Relaxed structures: YRu

In YRu, every Ru atom was replaced by Fe, Co or Ni. Each began in the structure of YRu, and the atoms and the lattice relaxed within its symmetry.

YRu (P63/mmc), relaxed in vdW-DF3-opt1 (Quantum ESPRESSO):
{"group": "P6_3/mmc", "cell": {"a": 4.649, "c": 4.802}, "sites": [["Ru", "2a", 0, 0, 0], ["Y", "2c", "1/3", "2/3", 0.25]]}

YFe (P63/mmc), relaxed in PBEsol (VASP):
{"group": "P6_3/mmc", "cell": {"a": 4.605, "c": 4.232}, "sites": [["Fe", "2a", 0, 0, 0], ["Y", "2c", "1/3", "2/3", 0.25]]}

YFe (P63/mmc), relaxed in vdW-DF3-opt1 (Quantum ESPRESSO):
{"group": "P6_3/mmc", "cell": {"a": 4.607, "c": 4.22}, "sites": [["Fe", "2a", 0, 0, 0], ["Y", "2c", "1/3", "2/3", 0.25]]}

YFe (P63/mmc), relaxed in WC (Quantum ESPRESSO):
{"group": "P6_3/mmc", "cell": {"a": 4.612, "c": 4.243}, "sites": [["Fe", "2a", 0, 0, 0], ["Y", "2c", "1/3", "2/3", 0.25]]}

YFe (P63/mmc), relaxed in HSE06 (our DFT code):
{"group": "P6_3/mmc", "cell": {"a": 4.645, "c": 4.281}, "sites": [["Fe", "2a", 0, 0, 0], ["Y", "2c", "1/3", "2/3", 0.25]]}

YCo (P63/mmc), spin-polarized, relaxed in r2SCAN (our DFT code):
{"group": "P6_3/mmc", "cell": {"a": 4.604, "c": 4.532}, "sites": [["Co", "2a", 0, 0, 0], ["Y", "2c", "1/3", "2/3", 0.25]]}

YCo (P63/mmc), spin-polarized, relaxed in PBEsol (VASP):
{"group": "P6_3/mmc", "cell": {"a": 4.474, "c": 4.515}, "sites": [["Co", "2a", 0, 0, 0], ["Y", "2c", "1/3", "2/3", 0.25]]}

YCo (P63/mmc), spin-polarized, relaxed in HSE06 (our DFT code):
{"group": "P6_3/mmc", "cell": {"a": 4.684, "c": 4.611}, "sites": [["Co", "2a", 0, 0, 0], ["Y", "2c", "1/3", "2/3", 0.25]]}

YNi (P63/mmc), relaxed in r2SCAN (our DFT code):
{"group": "P6_3/mmc", "cell": {"a": 4.359, "c": 5.017}, "sites": [["Ni", "2a", 0, 0, 0], ["Y", "2c", "1/3", "2/3", 0.25]]}

YNi (P63/mmc), relaxed in PBEsol (VASP):
{"group": "P6_3/mmc", "cell": {"a": 4.305, "c": 4.982}, "sites": [["Ni", "2a", 0, 0, 0], ["Y", "2c", "1/3", "2/3", 0.25]]}

YNi (P63/mmc), relaxed in HSE06 (our DFT code):
{"group": "P6_3/mmc", "cell": {"a": 4.298, "c": 5.186}, "sites": [["Ni", "2a", 0, 0, 0], ["Y", "2c", "1/3", "2/3", 0.25]]}

YCo (P63/mmc), held on the lattice of YRu, spin-polarized, relaxed in r2SCAN (our DFT code):
{"group": "P6_3/mmc", "cell": {"a": 4.707, "c": 4.784}, "sites": [["Co", "2a", 0, 0, 0], ["Y", "2c", "1/3", "2/3", 0.25]]}

YCo (P63/mmc), held on the lattice of YRu, spin-polarized, relaxed in PBEsol (VASP):
{"group": "P6_3/mmc", "cell": {"a": 4.642, "c": 4.775}, "sites": [["Co", "2a", 0, 0, 0], ["Y", "2c", "1/3", "2/3", 0.25]]}

YCo (P63/mmc), held on the lattice of YRu, spin-polarized, relaxed in HSE06 (our DFT code):
{"group": "P6_3/mmc", "cell": {"a": 4.719, "c": 4.728}, "sites": [["Co", "2a", 0, 0, 0], ["Y", "2c", "1/3", "2/3", 0.25]]}
